Relaxed structures: Cu2InAlO4

The amount of Si in Cu2InAlO4 was varied, by putting it in place of one Al atom in cells of 48 and 32 atoms. In each cell the atoms and the lattice relaxed.

Si substituting for Al in Cu2InAlO4 (P-6m2), 16.7% Si, relaxed in PBEsol (VASP):
{"group": "P31m", "cell": {"a": 5.301, "c": 23.224}, "sites": [["Al", "1a", 0, 0, 0.6205], ["Al", "2b", "1/3", "2/3", 0.3809], ["Al", "2b", "1/3", "2/3", 0.6202], ["Cu", "3c", 0, 0.3264, 0.5009], ["Cu", "3c", 0, 0.3352, 0.9995], ["Cu", "3c", 0, 0.6668, 0.7381], ["Cu", "3c", 0, 0.6767, 0.2615], ["In", "1a", 0, 0, 0.1292], ["In", "1a", 0, 0, 0.8691], ["In", "2b", "1/3", "2/3", 0.1304], ["In", "2b", "1/3", "2/3", 0.8688], ["O", "3c", 0, 0.316, 0.4196], ["O", "3c", 0, 0.3334, 0.58], ["O", "3c", 0, 0.3337, 0.9203], ["O", "3c", 0, 0.3348, 0.0789], ["O", "3c", 0, 0.6666, 0.658], ["O", "3c", 0, 0.667, 0.8168], ["O", "3c", 0, 0.6681, 0.183], ["O", "3c", 0, 0.6848, 0.3433], ["Si", "1a", 0, 0, 0.3811]]}
